Relaxed structures: MgCdS2

In MgCdS2, every S atom was replaced by Se or Te. Each began in the structure of MgCdS2, and the atoms and the lattice relaxed within its symmetry.

MgCdS2 (P-4m2), relaxed in vdW-DF-cx (Quantum ESPRESSO):
{"group": "P-4m2", "cell": {"a": 4.08, "c": 11.448}, "sites": [["Cd", "2g", 0, 0.5, 0.6304], ["Mg", "2g", 0, 0.5, 0.12], ["S", "1a", 0, 0, 0], ["S", "1d", 0, 0, 0.5], ["S", "2f", 0.5, 0.5, 0.2386]]}

MgCdSe2 (P-4m2), relaxed in r2SCAN (our DFT code):
{"group": "P-4m2", "cell": {"a": 4.277, "c": 12.044}, "sites": [["Cd", "2g", 0, 0.5, 0.6298], ["Mg", "2g", 0, 0.5, 0.1204], ["Se", "1a", 0, 0, 0], ["Se", "1d", 0, 0, 0.5], ["Se", "2f", 0.5, 0.5, 0.2398]]}

MgCdSe2 (P-4m2), relaxed in vdW-DF-cx (Quantum ESPRESSO):
{"group": "P-4m2", "cell": {"a": 4.272, "c": 11.997}, "sites": [["Cd", "2g", 0, 0.5, 0.6291], ["Mg", "2g", 0, 0.5, 0.1211], ["Se", "1a", 0, 0, 0], ["Se", "1d", 0, 0, 0.5], ["Se", "2f", 0.5, 0.5, 0.2411]]}

MgCdSe2 (P-4m2), relaxed in BLYP (SIESTA):
{"group": "P-4m2", "cell": {"a": 4.4, "c": 12.416}, "sites": [["Cd", "2g", 0, 0.5, 0.6307], ["Mg", "2g", 0, 0.5, 0.1197], ["Se", "1a", 0, 0, 0], ["Se", "1d", 0, 0, 0.5], ["Se", "2f", 0.5, 0.5, 0.2377]]}

MgCdTe2 (P-4m2), relaxed in r2SCAN (our DFT code):
{"group": "P-4m2", "cell": {"a": 4.611, "c": 12.988}, "sites": [["Cd", "2g", 0, 0.5, 0.6271], ["Mg", "2g", 0, 0.5, 0.123], ["Te", "1a", 0, 0, 0], ["Te", "1d", 0, 0, 0.5], ["Te", "2f", 0.5, 0.5, 0.2451]]}

MgCdTe2 (P-4m2), relaxed in vdW-DF-cx (Quantum ESPRESSO):
{"group": "P-4m2", "cell": {"a": 4.594, "c": 12.925}, "sites": [["Cd", "2g", 0, 0.5, 0.6265], ["Mg", "2g", 0, 0.5, 0.1236], ["Te", "1a", 0, 0, 0], ["Te", "1d", 0, 0, 0.5], ["Te", "2f", 0.5, 0.5, 0.2463]]}

MgCdTe2 (P-4m2), relaxed in BLYP (SIESTA):
{"group": "P-4m2", "cell": {"a": 4.746, "c": 13.391}, "sites": [["Cd", "2g", 0, 0.5, 0.6284], ["Mg", "2g", 0, 0.5, 0.1217], ["Te", "1a", 0, 0, 0], ["Te", "1d", 0, 0, 0.5], ["Te", "2f", 0.5, 0.5, 0.2424]]}

MgCdSe2 (P-4m2), held on the lattice of MgCdS2, relaxed in r2SCAN (our DFT code):
{"group": "P-4m2", "cell": {"a": 4.085, "c": 11.504}, "sites": [["Cd", "2g", 0, 0.5, 0.6312], ["Mg", "2g", 0, 0.5, 0.1191], ["Se", "1a", 0, 0, 0], ["Se", "1d", 0, 0, 0.5], ["Se", "2f", 0.5, 0.5, 0.2372]]}

MgCdSe2 (P-4m2), held on the lattice of MgCdS2, relaxed in vdW-DF-cx (Quantum ESPRESSO):
{"group": "P-4m2", "cell": {"a": 4.08, "c": 11.45}, "sites": [["Cd", "2g", 0, 0.5, 0.6308], ["Mg", "2g", 0, 0.5, 0.1195], ["Se", "1a", 0, 0, 0], ["Se", "1d", 0, 0, 0.5], ["Se", "2f", 0.5, 0.5, 0.2379]]}

MgCdSe2 (P-4m2), held on the lattice of MgCdS2, relaxed in BLYP (SIESTA):
{"group": "P-4m2", "cell": {"a": 4.2, "c": 11.833}, "sites": [["Cd", "2g", 0, 0.5, 0.6318], ["Mg", "2g", 0, 0.5, 0.1186], ["Se", "1a", 0, 0, 0], ["Se", "1d", 0, 0, 0.5], ["Se", "2f", 0.5, 0.5, 0.2356]]}
